K5Li3O4 (P-43m)

This crystal was built from Li2O (Fm-3m) by replacing 62.5% of the Li by K in an ordered pattern.

We optimised the atoms and lattice with plane-wave HSE06 in our DFT code, keeping the symmetry. We then ran LAK (VASP) on the result. For comparison we relaxed it with r2SCAN (our DFT code) and the machine-learned potential MACE-MPA-0.

Computing times, on virtual CPUs of a shared AMD EPYC server
Method | k-points | One run
HSE06 (our DFT code) | 5×5×5 | 68 s on 4 CPUs
HSE06 (VASP) | 3×3×3 | not given
r2SCAN (our DFT code) | 5×5×5 | 28 s on 1 CPU
LAK (VASP) | 5×5×5 | not given
TPSSh (VASP) | 3×3×3 | not given
HSE06+BSE (VASP) | 5×5×5 | not given
MACE-MPA-0 | n/a | under 1 s on 1 CPU
One run is the wall time to compute the 12-atom cell from scratch, at fixed geometry with those k-points, plus any analysis of its bands, orbitals and charges, which differs between methods. Semilocal runs correct the energies, forces and stresses of HSE06 (VASP) and TPSSh (VASP) for a coarse k-mesh, and a single run's time leaves them out. The time of a method with +BSE in its name includes its semilocal bands and screening, but not the run whose gap it borrows.

A machine-learned potential finds that this structure, once disturbed, distorts and gains at least 245 meV per atom.

The crystal is cubic (P-43m). Its primitive cell in extended XYZ format, in Å:
12
Lattice="-5.9539 0 0 0 0 5.9539 0 5.9539 0" pbc="T T T"
K -4.465 1.488 1.488
K -4.465 4.465 4.465
K -1.488 4.465 1.488
K -1.488 1.488 4.465
K -1.488 4.465 4.465
Li -1.488 1.488 1.488
Li -4.465 1.488 4.465
Li -4.465 4.465 1.488
O -5.903 0.051 0.051
O -5.903 2.926 2.926
O -3.028 2.926 0.051
O -3.028 0.051 2.926

At 0 K, PBEsol in our DFT code finds it unstable, with imaginary vibration at the zone centre (down to 208i cm⁻¹).

Band gap (eV): HSE06 gives 3.46, r2SCAN gives 2.56, LAK gives 2.59
Formation energy (eV/atom): HSE06 gives −0.971, r2SCAN gives −1.134, MACE-MPA-0 gives −1.107
Volume per atom (Å³): HSE06 gives 17.59, r2SCAN gives 17.56, MACE-MPA-0 gives 18.46
Harmonic-mean electron mass (m_e): r2SCAN gives 0.463

In HSE06 the gap is direct in this ordered cell; the valence edge is mainly O p; the conduction edge is mainly K s, O s and Li s. HLE17 in the program VASP has no result, as it failed a test of convergence. Excitons were added by the Bethe-Salpeter equation (HSE06+BSE, in VASP), on r2SCAN bands moved rigidly to the gap of HSE06. A supercell's folded zone can make an indirect gap and its exciton count as direct. In tests, such excitons' binding energies lay 10 to 90% above those of published calculations. The ions are held still. In a polar crystal their screening weakens the real binding, at times severalfold if it is well under 1 eV. The equation's k-mesh and limited bands can put its refractive index 5% off, or 10% near the absorption edge. HSE06's gap is often 1 to 3 eV too narrow in a wide-gap crystal, and about 1 eV in a thin film, which puts the excitons too low by as much, and an index up to 15% too high. In HSE06+BSE, the lowest direct exciton's binding energy is 0.77 eV and the mean refractive index at 589 nm is 2.02. The binding energy counts from the smallest direct gap, and that exciton is dark or weak.